Li4Ba2Ca2SbAs3 (Cm)

Li4Ba2Ca2SbAs3 was derived from Li2BaCaP2 (P-3m1) by replacing P by As, then replacing 25% of the As by Sb in an ordered pattern.

How was it computed?
The geometry is from HSE06 (our DFT code, 420 eV cutoff) under symmetry constraints. Values from r2SCAN (our DFT code) and the machine-learned potential MACE-MPA-0 follow a separate relaxation.

Computing times, on virtual CPUs of a shared AMD EPYC server
Method | k-points | One run
HSE06 (our DFT code) | 4×4×4 | 77 s on 4 CPUs
r2SCAN (our DFT code) | 6×6×6 | 3.9 min on 1 CPU
SCAN+rVV10 (VASP) | 6×6×6 | not given
MACE-MPA-0 | n/a | under 1 s on 1 CPU
One run is the wall time to compute the 12-atom cell from scratch, at fixed geometry with those k-points, plus any analysis of its bands, orbitals and charges, which differs between methods. Semilocal runs correct the energies, forces and stresses of HSE06 (our DFT code) for a coarse k-mesh, and a single run's time leaves them out.

Spin-orbit coupling is left out of the properties listed below, though the crystal holds Sb. The HSE06 k-mesh is coarse, which can put its gap about 0.05 eV off.

Where are the atoms?
Monoclinic, Cm (No. 8), with a = 17.979 Å, b = 4.599 Å, c = 7.982 Å, β = 116.3°
Li 2a (0.1655, 0, 0.497), 2a (0.6514, 0, 0.986), 2a (0.8328, 0, 0.490), 2a (0.3439, 0, 0.019)
Sb 2a (0.3620, 0, 0.695)
As 2a (0.8600, 0, 0.193), 2a (0.6431, 0, 0.309), 2a (0.1402, 0, 0.807)
Ca 2a (0.2479, 0, 0.236), 2a (0.7485, 0, 0.761)
Ba 2a (0.0032, 0, 0.011), 2a (0.5016, 0, 0.495)

What does the calculation predict?
Property | Method and value
Band gap (eV) | HSE06 gives 1.13, r2SCAN gives 0.92
Formation energy (eV/atom) | HSE06 gives −1.128, r2SCAN gives −1.180, MACE-MPA-0 gives −0.991
Volume per atom (Å³) | HSE06 gives 24.65, r2SCAN gives 24.73, MACE-MPA-0 gives 24.74
Bulk modulus (GPa) | MACE-MPA-0 gives 38

In HSE06 the gap is indirect. PBEsol in our DFT code disagrees on the band gap, giving 0.44 eV. LDA in the program GPAW disagrees on the band gap, giving 0.47 eV.

What is known of its stability?
At 0 K, HSE06 finds no imaginary vibration at the zone centre. Its HSE06 energy of mixing from Li2BaCaAs2 and Li2BaCaSb2 in the P-3m1 structure is +11 meV/atom.